Ga5NAs3Sb (R3m)

The starting structure is that of GaAs (F-43m), with 1/5 of the As replaced by N and 1/5 of the As replaced by Sb in one ordered arrangement.

Method
VASP relaxed the cell in r2SCAN, with PBE PAW potentials (N, Ga_d, As, Sb), a 520 eV cutoff, Gaussian smearing of 0.1 eV. A copy was also relaxed with PBEsol (VASP), the machine-learned potential PET-OMat-S and BEEF-vdW (VASP).

Computing times, on virtual CPUs of a shared Intel Xeon server
Method | k-points | One run
r2SCAN (VASP) | 9×9×9 | 3.8 min on 8 CPUs
PBEsol (VASP) | 9×9×9 | 2.8 min on 4 CPUs
BEEF-vdW (VASP) | 9×9×9 | 3.3 min on 8 CPUs
HSE06 (VASP) | 8×8×8 | 6.5 h on 16 CPUs
PET-OMat-S | n/a | under 1 s on 1 CPU
One run is the wall time to compute the 10-atom cell from scratch, at fixed geometry with those k-points, plus any analysis of its bands, orbitals and charges, which differs between methods. HSE06 (VASP) takes its exact exchange from every second k-point along each axis.

A machine-learned potential finds that this structure, once disturbed, distorts and gains at least 67 meV per atom. BEEF-vdW is a GGA with nonlocal correlation for dispersion forces, fitted with surface chemistry in mind. The density of states is a broadened average over interpolated bands, and can be 20% or more from the value at the Fermi level itself.

Properties
Property | r2SCAN | PBEsol | PET-OMat-S | BEEF-vdW
Formation energy (eV/atom) | −0.196 | −0.099 | −0.099 | −0.102
Volume per atom (Å³) | 21.59 | 21.45 | 22.49 | 22.92
Bulk modulus (GPa) | n/a | n/a | 59 | n/a
Density of states at E_F (states/eV per atom) | 0.07 | 0.09 | n/a | 0.09

It has no band gap in r2SCAN. It has none in HSE06 either.

Stability
At 0 K, PET-OMat-S finds it unstable, with imaginary vibration in a supercell of 40 atoms (down to 95i cm⁻¹).

Structure
The crystal is trigonal (R3m). Its primitive cell in extended XYZ format, in Å:
10
Lattice="-1.9648 3.4032 0 1.9648 3.4032 0 1.9648 -1.1344 -16.1437" pbc="T T T"
N 1.965 3.403 -12.011
Ga 0 2.269 -15.778
Ga 0 4.538 -3.463
Ga 0 2.269 -6.75
Ga 1.965 3.403 -10.066
Ga 1.965 1.134 -12.468
As 0 4.538 -5.876
As 0 2.269 -9.175
As 1.965 1.134 -14.945
Sb 1.965 3.403 -2.295